Relaxed structures: Pd3AuSb8

In Pd3AuSb8, one Sb atom in 16 (next to 1 Au, 2 Pd and 1 Sb) was replaced by In, Pb or Bi. All runs used one cell of 24 atoms, in which the atoms and the lattice relaxed.

Pd3AuSb8 (R-3), relaxed in r2SCAN:
{"group": "R-3", "cell": {"a": 9.287, "c": 11.389}, "sites": [["Au", "3b", 0, 0, 0.5], ["Pd", "9d", 0, 0.5, 0.5], ["Sb", "6c", 0, 0, 0.1256], ["Sb", "18f", 0.0012, 0.2565, 0.6277]]}

Pd3AuSb8 (R-3), relaxed in PBEsol:
{"group": "R-3", "cell": {"a": 9.199, "c": 11.298}, "sites": [["Au", "3b", 0, 0, 0.5], ["Pd", "9d", 0, 0.5, 0.5], ["Sb", "6c", 0, 0, 0.1268], ["Sb", "18f", 0.0032, 0.2576, 0.6274]]}

Pd3AuSb8 (R-3), relaxed in HSE06:
{"group": "R-3", "cell": {"a": 9.231, "c": 11.326}, "sites": [["Au", "3b", 0, 0, 0.5], ["Pd", "9d", 0, 0.5, 0.5], ["Sb", "6c", 0, 0, 0.1258], ["Sb", "18f", 0.0017, 0.2569, 0.6276]]}

In substituting for Sb (next to 1 Au, 2 Pd and 1 Sb) in Pd3AuSb8 (R-3), 1 in 16, relaxed in r2SCAN:
24
Lattice="-4.6555 8.0437 0.0061 4.6269 8.0272 0.0089 0.0072 -5.3641 -7.6183" pbc="T T T"
Sb 1.179 -2.066 -7.177
Sb -2.416 0.006 -7.187
Sb 1.197 2.019 -7.173
Sb -0.034 10.71 -6.17
Au -0.019 -0.015 -5.707
Pd -2.342 4.008 -5.698
Pd 2.298 4 -5.698
Pd 0.014 8.039 -5.678
Sb -0.022 5.359 -5.248
Sb -1.188 2.046 -4.252
Sb -2.255 8.042 -4.254
Sb 3.427 5.966 -4.231
Sb 2.254 2.693 -3.337
Sb -3.462 4.733 -3.343
Sb 1.148 8.643 -3.35
Sb 0.006 5.362 -2.379
Pd -0.022 2.661 -1.903
Pd -2.32 6.709 -1.904
Pd 2.302 6.718 -1.913
Au -0.003 10.705 -1.91
Sb -0.007 -0.036 -1.426
Sb -1.192 8.686 -0.432
Sb 2.357 10.696 -0.422
In -1.155 12.799 -0.446

In substituting for Sb (next to 1 Au, 2 Pd and 1 Sb) in Pd3AuSb8 (R-3), 1 in 16, relaxed in PBEsol:
24
Lattice="-4.6089 7.9637 0.0045 4.5882 7.9518 0.0058 0.0058 -5.3101 -7.5522" pbc="T T T"
Sb 1.16 -2.051 -7.114
Sb -2.389 0.023 -7.12
Sb 1.202 1.993 -7.107
Sb -0.027 10.609 -6.106
Au -0.018 -0.014 -5.659
Pd -2.317 3.97 -5.651
Pd 2.278 3.964 -5.651
Pd 0.016 7.962 -5.63
Sb -0.02 5.307 -5.22
Sb -1.164 2.037 -4.22
Sb 3.386 5.917 -4.203
Sb -2.234 7.95 -4.225
Sb 2.234 2.685 -3.305
Sb -3.411 4.681 -3.314
Sb 1.13 8.553 -3.32
Sb 0.008 5.309 -2.345
Pd -0.02 2.636 -1.887
Pd -2.294 6.645 -1.891
Pd 2.281 6.654 -1.899
Au 0.002 10.601 -1.897
Sb -0.006 -0.031 -1.429
In -1.128 12.681 -0.45
Sb -1.19 8.606 -0.435
Sb 2.342 10.578 -0.425

In substituting for Sb (next to 1 Au, 2 Pd and 1 Sb) in Pd3AuSb8 (R-3), 1 in 16, relaxed in HSE06:
24
Lattice="-4.6267 7.9926 0.0059 4.5981 7.9761 0.0081 0.0077 -5.3295 -7.5841" pbc="T T T"
Sb -2.4 0.013 -7.156
Sb 1.164 -2.058 -7.144
Sb 1.195 2.006 -7.14
Sb -0.034 10.642 -6.143
Au -0.02 -0.015 -5.681
Pd -2.327 3.98 -5.671
Pd 2.283 3.976 -5.671
Pd 0.016 7.988 -5.654
Sb -0.021 5.323 -5.226
Sb -1.179 2.033 -4.233
Sb 3.403 5.93 -4.209
Sb -2.237 7.988 -4.238
Sb 2.239 2.682 -3.322
Sb -3.433 4.703 -3.329
Sb 1.133 8.585 -3.336
Sb 0.007 5.329 -2.367
Pd -0.024 2.643 -1.896
Pd -2.303 6.67 -1.897
Pd 2.286 6.679 -1.904
Au 0 10.633 -1.907
Sb -0.006 -0.034 -1.423
Sb -1.186 8.635 -0.43
Sb 2.344 10.625 -0.42
In -1.15 12.716 -0.446

Pb substituting for Sb (next to 1 Au, 2 Pd and 1 Sb) in Pd3AuSb8 (R-3), 1 in 16, relaxed in r2SCAN:
24
Lattice="-4.6677 8.0779 0.0047 4.6087 8.0439 0.0232 0.0045 -5.3871 -7.6482" pbc="T T T"
Sb 1.099 -2.124 -7.17
Sb -2.395 0.009 -7.199
Sb 1.175 2.039 -7.206
Sb -0.064 10.733 -6.185
Au -0.015 -0.014 -5.726
Pd -2.351 4.021 -5.721
Pd 2.282 4.006 -5.712
Pd -0.001 8.062 -5.669
Sb -0.031 5.374 -5.247
Sb -1.171 2.069 -4.275
Sb -2.289 8.058 -4.259
Sb 3.409 5.972 -4.236
Sb 2.253 2.683 -3.355
Sb -3.467 4.746 -3.369
Sb 1.154 8.679 -3.365
Sb -0.019 5.375 -2.377
Pd -0.025 2.679 -1.908
Pd -2.347 6.726 -1.904
Pd 2.275 6.753 -1.927
Au -0.016 10.707 -1.928
Sb -0.009 -0.008 -1.436
Sb -1.224 8.707 -0.43
Sb 2.327 10.733 -0.411
Pb -1.205 12.831 -0.43

Pb substituting for Sb (next to 1 Au, 2 Pd and 1 Sb) in Pd3AuSb8 (R-3), 1 in 16, relaxed in PBEsol:
24
Lattice="-4.6209 7.9993 0.001 4.5638 7.9663 0.0229 0.0012 -5.3332 -7.5864" pbc="T T T"
Sb 1.07 -2.113 -7.107
Sb -2.37 0.025 -7.14
Sb 1.174 2.015 -7.145
Sb -0.065 10.628 -6.124
Au -0.015 -0.011 -5.681
Pd -2.328 3.983 -5.678
Pd 2.258 3.968 -5.668
Pd -0.003 7.984 -5.626
Sb -0.032 5.324 -5.22
Sb -1.144 2.062 -4.245
Sb 3.359 5.923 -4.208
Sb -2.269 7.967 -4.23
Sb 2.231 2.676 -3.325
Sb -3.42 4.697 -3.344
Sb 1.133 8.59 -3.338
Sb -0.019 5.322 -2.345
Pd -0.024 2.654 -1.894
Pd -2.322 6.661 -1.892
Pd 2.252 6.688 -1.91
Au -0.016 10.604 -1.915
Sb -0.008 -0.005 -1.438
Sb -1.227 8.628 -0.433
Sb 2.304 10.612 -0.413
Pb -1.189 12.708 -0.43

Pb substituting for Sb (next to 1 Au, 2 Pd and 1 Sb) in Pd3AuSb8 (R-3), 1 in 16, relaxed in HSE06:
24
Lattice="-4.6387 8.0277 0.0059 4.5766 7.9919 0.0244 0.0055 -5.3542 -7.6104" pbc="T T T"
Sb -2.378 0.015 -7.163
Sb 1.171 2.026 -7.169
Sb 1.083 -2.119 -7.13
Sb -0.066 10.663 -6.15
Au -0.015 -0.014 -5.697
Pd -2.336 3.994 -5.691
Pd 2.266 3.98 -5.682
Pd -0.002 8.008 -5.641
Sb -0.031 5.339 -5.221
Sb -1.157 2.059 -4.254
Sb 3.381 5.933 -4.213
Sb -2.274 8.004 -4.237
Sb -3.439 4.716 -3.352
Sb 2.237 2.67 -3.338
Sb 1.142 8.621 -3.347
Sb -0.02 5.34 -2.362
Pd -0.026 2.662 -1.898
Pd -2.332 6.685 -1.894
Pd 2.259 6.708 -1.914
Au -0.017 10.638 -1.919
Sb -0.008 -0.006 -1.432
Sb -1.223 8.654 -0.426
Sb 2.309 10.661 -0.407
Pb -1.203 12.747 -0.425

Bi substituting for Sb (next to 1 Au, 2 Pd and 1 Sb) in Pd3AuSb8 (R-3), 1 in 16, relaxed in r2SCAN:
24
Lattice="-4.6687 8.0839 -0.0023 4.6182 8.0547 0.0195 -0.0011 -5.3877 -7.6304" pbc="T T T"
Sb 1.116 -2.113 -7.156
Sb -2.386 0.007 -7.178
Sb 1.172 2.057 -7.184
Sb -0.056 10.747 -6.177
Au -0.011 -0.005 -5.715
Pd -2.348 4.032 -5.719
Pd 2.293 4.02 -5.707
Pd -0.014 8.072 -5.667
Sb -0.025 5.379 -5.235
Sb -1.171 2.083 -4.269
Sb 3.415 5.988 -4.24
Sb -2.304 8.061 -4.248
Sb 2.257 2.684 -3.359
Sb -3.471 4.755 -3.375
Sb 1.167 8.692 -3.366
Sb -0.03 5.379 -2.371
Pd -0.017 2.689 -1.904
Pd -2.354 6.726 -1.901
Pd 2.275 6.754 -1.921
Au -0.016 10.717 -1.926
Sb -0.007 0.007 -1.435
Sb -1.229 8.697 -0.439
Sb 2.335 10.743 -0.424
Bi -1.21 12.837 -0.442

Bi substituting for Sb (next to 1 Au, 2 Pd and 1 Sb) in Pd3AuSb8 (R-3), 1 in 16, relaxed in PBEsol:
24
Lattice="-4.6281 8.013 -0.0022 4.5654 7.9768 0.0217 0.0012 -5.3392 -7.5723" pbc="T T T"
Sb 1.085 -2.109 -7.093
Sb -2.363 0.024 -7.119
Sb 1.17 2.031 -7.126
Sb -0.067 10.645 -6.114
Au -0.011 -0.004 -5.67
Pd -2.328 3.996 -5.675
Pd 2.265 3.98 -5.662
Pd -0.022 7.996 -5.622
Sb -0.028 5.33 -5.207
Sb -1.144 2.077 -4.242
Sb 3.361 5.935 -4.207
Sb -2.288 7.972 -4.218
Sb 2.232 2.672 -3.33
Sb -3.425 4.707 -3.347
Sb 1.141 8.604 -3.336
Sb -0.036 5.327 -2.337
Pd -0.018 2.666 -1.89
Pd -2.337 6.665 -1.886
Pd 2.246 6.69 -1.903
Au -0.025 10.617 -1.911
Sb -0.005 0.009 -1.438
Sb -1.24 8.624 -0.438
Sb 2.303 10.628 -0.422
Bi -1.202 12.723 -0.439

Bi substituting for Sb (next to 1 Au, 2 Pd and 1 Sb) in Pd3AuSb8 (R-3), 1 in 16, relaxed in HSE06:
24
Lattice="-4.6428 8.0377 -0.0009 4.5862 8.005 0.0187 0.0027 -5.356 -7.5893" pbc="T T T"
Sb 1.102 -2.109 -7.113
Sb -2.369 0.013 -7.138
Sb 1.168 2.045 -7.146
Sb -0.059 10.682 -6.141
Au -0.009 -0.004 -5.684
Pd -2.334 4.008 -5.687
Pd 2.279 3.995 -5.677
Pd -0.016 8.023 -5.638
Sb -0.024 5.347 -5.208
Sb -1.158 2.076 -4.248
Sb 3.389 5.952 -4.217
Sb -2.289 8.01 -4.225
Sb -3.445 4.727 -3.357
Sb 2.241 2.671 -3.342
Sb 1.157 8.638 -3.348
Sb -0.032 5.346 -2.355
Pd -0.017 2.673 -1.894
Pd -2.341 6.688 -1.891
Pd 2.26 6.712 -1.909
Au -0.021 10.654 -1.916
Sb -0.005 0.008 -1.429
Sb -1.23 8.648 -0.436
Sb 2.317 10.676 -0.422
Bi -1.211 12.76 -0.438
